Relaxed structures: ZrSi

A uniaxial stress strained ZrSi along [100]. Positive strain is tensile. The atoms and the rest of the lattice relaxed, so that the only stress is the imposed one.

ZrSi (Cmcm), relaxed in r2SCAN (our DFT code):
{"group": "Cmcm", "cell": {"a": 3.774, "b": 9.945, "c": 3.756}, "sites": [["Si", "4c", 0, 0.4218, 0.75], ["Zr", "4c", 0, 0.1452, 0.75]]}

ZrSi (Cmcm), relaxed in LDA (VASP):
{"group": "Cmcm", "cell": {"a": 3.718, "b": 9.835, "c": 3.72}, "sites": [["Si", "4c", 0, 0.4209, 0.25], ["Zr", "4c", 0, 0.1453, 0.25]]}

ZrSi (Cmcm), relaxed in r2SCAN-L (VASP):
{"group": "Cmcm", "cell": {"a": 3.777, "b": 9.932, "c": 3.752}, "sites": [["Si", "4c", 0, 0.4217, 0.75], ["Zr", "4c", 0, 0.1453, 0.75]]}

ZrSi (Cmcm), relaxed in HISS (our DFT code):
{"group": "Cmcm", "cell": {"a": 3.756, "b": 9.888, "c": 3.732}, "sites": [["Si", "4c", 0, 0.422, 0.75], ["Zr", "4c", 0, 0.1453, 0.75]]}

ZrSi (Cmcm), relaxed in HSE06 (our DFT code):
{"group": "Cmcm", "cell": {"a": 3.759, "b": 9.91, "c": 3.745}, "sites": [["Si", "4c", 0, 0.4216, 0.75], ["Zr", "4c", 0, 0.1451, 0.75]]}

ZrSi (Cmcm), +0.75% uniaxial strain along [100], relaxed in r2SCAN (our DFT code):
{"group": "Cmcm", "cell": {"a": 3.802, "b": 9.938, "c": 3.744}, "sites": [["Si", "4c", 0, 0.4216, 0.75], ["Zr", "4c", 0, 0.145, 0.75]]}

ZrSi (Cmcm), +0.75% uniaxial strain along [100], relaxed in PBEsol (our DFT code):
{"group": "Cmcm", "cell": {"a": 3.764, "b": 9.872, "c": 3.725}, "sites": [["Si", "4c", 0, 0.4209, 0.75], ["Zr", "4c", 0, 0.145, 0.75]]}

ZrSi (Cmcm), +0.75% uniaxial strain along [100], relaxed in LDA (VASP):
{"group": "Cmcm", "cell": {"a": 3.746, "b": 9.827, "c": 3.707}, "sites": [["Si", "4c", 0, 0.4207, 0.75], ["Zr", "4c", 0, 0.145, 0.75]]}

ZrSi (Cmcm), +0.75% uniaxial strain along [100], relaxed in r2SCAN-L (VASP):
{"group": "Cmcm", "cell": {"a": 3.805, "b": 9.923, "c": 3.74}, "sites": [["Si", "4c", 0, 0.4215, 0.75], ["Zr", "4c", 0, 0.1451, 0.75]]}

ZrSi (Cmcm), +0.75% uniaxial strain along [100], relaxed in HISS (our DFT code):
{"group": "Cmcm", "cell": {"a": 3.784, "b": 9.882, "c": 3.719}, "sites": [["Si", "4c", 0, 0.4217, 0.75], ["Zr", "4c", 0, 0.1451, 0.75]]}

ZrSi (Cmcm), +0.75% uniaxial strain along [100], relaxed in HSE06 (our DFT code):
{"group": "Cmcm", "cell": {"a": 3.787, "b": 9.903, "c": 3.732}, "sites": [["Si", "4c", 0, 0.4213, 0.75], ["Zr", "4c", 0, 0.1449, 0.75]]}

ZrSi (Cmcm), +1.5% uniaxial strain along [100], relaxed in r2SCAN (our DFT code):
{"group": "Cmcm", "cell": {"a": 3.83, "b": 9.93, "c": 3.732}, "sites": [["Si", "4c", 0, 0.4213, 0.75], ["Zr", "4c", 0, 0.1448, 0.75]]}

ZrSi (Cmcm), +1.5% uniaxial strain along [100], relaxed in PBEsol (our DFT code):
{"group": "Cmcm", "cell": {"a": 3.792, "b": 9.865, "c": 3.712}, "sites": [["Si", "4c", 0, 0.4207, 0.75], ["Zr", "4c", 0, 0.1448, 0.75]]}

ZrSi (Cmcm), +1.5% uniaxial strain along [100], relaxed in LDA (VASP):
{"group": "Cmcm", "cell": {"a": 3.774, "b": 9.819, "c": 3.695}, "sites": [["Si", "4c", 0, 0.4204, 0.75], ["Zr", "4c", 0, 0.1448, 0.75]]}

ZrSi (Cmcm), +1.5% uniaxial strain along [100], relaxed in r2SCAN-L (VASP):
{"group": "Cmcm", "cell": {"a": 3.833, "b": 9.915, "c": 3.728}, "sites": [["Si", "4c", 0, 0.4213, 0.75], ["Zr", "4c", 0, 0.1448, 0.75]]}

ZrSi (Cmcm), +1.5% uniaxial strain along [100], relaxed in HISS (our DFT code):
{"group": "Cmcm", "cell": {"a": 3.812, "b": 9.877, "c": 3.706}, "sites": [["Si", "4c", 0, 0.4214, 0.75], ["Zr", "4c", 0, 0.145, 0.75]]}

ZrSi (Cmcm), +1.5% uniaxial strain along [100], relaxed in HSE06 (our DFT code):
{"group": "Cmcm", "cell": {"a": 3.815, "b": 9.898, "c": 3.719}, "sites": [["Si", "4c", 0, 0.421, 0.75], ["Zr", "4c", 0, 0.1448, 0.75]]}

ZrSi (Cmcm), +2.25% uniaxial strain along [100], relaxed in r2SCAN (our DFT code):
{"group": "Cmcm", "cell": {"a": 3.859, "b": 9.922, "c": 3.72}, "sites": [["Si", "4c", 0, 0.4211, 0.75], ["Zr", "4c", 0, 0.1446, 0.75]]}

ZrSi (Cmcm), +2.25% uniaxial strain along [100], relaxed in PBEsol (our DFT code):
{"group": "Cmcm", "cell": {"a": 3.82, "b": 9.857, "c": 3.7}, "sites": [["Si", "4c", 0, 0.4204, 0.75], ["Zr", "4c", 0, 0.1446, 0.75]]}

ZrSi (Cmcm), +2.25% uniaxial strain along [100], relaxed in LDA (VASP):
{"group": "Cmcm", "cell": {"a": 3.802, "b": 9.812, "c": 3.683}, "sites": [["Si", "4c", 0, 0.4202, 0.75], ["Zr", "4c", 0, 0.1446, 0.75]]}

ZrSi (Cmcm), +2.25% uniaxial strain along [100], relaxed in r2SCAN-L (VASP):
{"group": "Cmcm", "cell": {"a": 3.862, "b": 9.907, "c": 3.716}, "sites": [["Si", "4c", 0, 0.421, 0.75], ["Zr", "4c", 0, 0.1446, 0.75]]}

ZrSi (Cmcm), +2.25% uniaxial strain along [100], relaxed in HISS (our DFT code):
{"group": "Cmcm", "cell": {"a": 3.84, "b": 9.873, "c": 3.693}, "sites": [["Si", "4c", 0, 0.4211, 0.75], ["Zr", "4c", 0, 0.1449, 0.75]]}

ZrSi (Cmcm), +2.25% uniaxial strain along [100], relaxed in HSE06 (our DFT code):
{"group": "Cmcm", "cell": {"a": 3.844, "b": 9.894, "c": 3.707}, "sites": [["Si", "4c", 0, 0.4207, 0.75], ["Zr", "4c", 0, 0.1447, 0.75]]}

ZrSi (Cmcm), +2.25% uniaxial strain along [100], other dimensions held, relaxed in r2SCAN (our DFT code):
{"group": "Cmcm", "cell": {"a": 3.859, "b": 9.945, "c": 3.756}, "sites": [["Si", "4c", 0, 0.4212, 0.75], ["Zr", "4c", 0, 0.1445, 0.75]]}

ZrSi (Cmcm), +2.25% uniaxial strain along [100], other dimensions held, relaxed in PBEsol (our DFT code):
{"group": "Cmcm", "cell": {"a": 3.82, "b": 9.88, "c": 3.737}, "sites": [["Si", "4c", 0, 0.4205, 0.75], ["Zr", "4c", 0, 0.1444, 0.75]]}

ZrSi (Cmcm), +2.25% uniaxial strain along [100], other dimensions held, relaxed in LDA (VASP):
{"group": "Cmcm", "cell": {"a": 3.802, "b": 9.835, "c": 3.72}, "sites": [["Si", "4c", 0, 0.4203, 0.75], ["Zr", "4c", 0, 0.1444, 0.75]]}

ZrSi (Cmcm), +2.25% uniaxial strain along [100], other dimensions held, relaxed in r2SCAN-L (VASP):
{"group": "Cmcm", "cell": {"a": 3.862, "b": 9.931, "c": 3.752}, "sites": [["Si", "4c", 0, 0.4211, 0.75], ["Zr", "4c", 0, 0.1445, 0.75]]}

ZrSi (Cmcm), +2.25% uniaxial strain along [100], other dimensions held, relaxed in HISS (our DFT code):
{"group": "Cmcm", "cell": {"a": 3.84, "b": 9.888, "c": 3.732}, "sites": [["Si", "4c", 0, 0.4213, 0.75], ["Zr", "4c", 0, 0.1447, 0.75]]}

ZrSi (Cmcm), +2.25% uniaxial strain along [100], other dimensions held, relaxed in HSE06 (our DFT code):
{"group": "Cmcm", "cell": {"a": 3.844, "b": 9.91, "c": 3.745}, "sites": [["Si", "4c", 0, 0.4208, 0.75], ["Zr", "4c", 0, 0.1445, 0.75]]}
